Relaxed structures: In4Se3S

One point defect at a time was put into In4Se3S: S vacancy; Se interstitial. The perfect cell has 32 atoms. Its lattice was held, and the atoms relaxed.

A neutral S vacancy in In4Se3S (P3m1), 32-atom cell, relaxed in PBE+D3(BJ) (VASP):
{"group": "P3m1", "cell": {"a": 7.998, "c": 16.48}, "sites": [["In", "1b", "1/3", "2/3", 0.0748], ["In", "1b", "1/3", "2/3", 0.9058], ["In", "1c", "2/3", "1/3", 0.4242], ["In", "1c", "2/3", "1/3", 0.595], ["In", "3d", 0.1667, 0.3334, 0.4197], ["In", "3d", 0.1668, 0.3337, 0.5893], ["In", "3d", 0.3019, 0.1509, 0.9025], ["In", "3d", 0.3252, 0.1626, 0.0759], ["S", "3d", 0.5014, 0.0027, 0.8425], ["Se", "1a", 0, 0, 0.1622], ["Se", "1b", "1/3", "2/3", 0.3402], ["Se", "1b", "1/3", "2/3", 0.6683], ["Se", "3d", 0.3282, 0.1641, 0.6708], ["Se", "3d", 0.3367, 0.1684, 0.3418], ["Se", "3d", 0.5005, 0.0011, 0.1534]]}

A neutral Se interstitial in In4Se3S (P3m1), 32-atom cell, relaxed in PBE+D3(BJ) (VASP):
33
Lattice="6.9261 3.9988 0 -6.9261 3.9988 0 0 0 16.4801" pbc="T T T"
In 0.609 5.057 1.112
In 0.594 0.96 1.181
In -2.931 2.995 1.181
In 4.038 2.998 1.242
Se -0.566 3.022 2.375
Se -4.049 4.986 2.53
Se 2.855 5.006 2.506
Se -0.558 6.977 2.506
Se -1.448 1.494 4.699
Se 1.968 3.104 5.438
Se -1.761 5.257 5.438
Se -5.176 3.034 5.592
In -0.461 3.204 6.46
In -4.008 5.057 6.856
Se 5.069 4.785 6.976
In 2.454 5.006 7.175
In -0.358 6.629 7.175
In -0.511 3.118 9.353
In -4.033 5.014 9.663
In 2.763 4.985 9.929
In -0.53 6.886 9.929
Se -1.676 1.099 10.777
Se 1.614 2.899 11.013
Se -1.762 4.849 11.013
Se -5.143 3.092 11.154
S -0.6 2.962 13.772
S -4.036 5.009 13.787
S 2.898 4.969 13.753
S -0.612 6.995 13.753
In 0.565 4.981 14.817
In 0.574 0.974 14.876
In -2.909 2.985 14.876
In 4.035 2.993 14.928
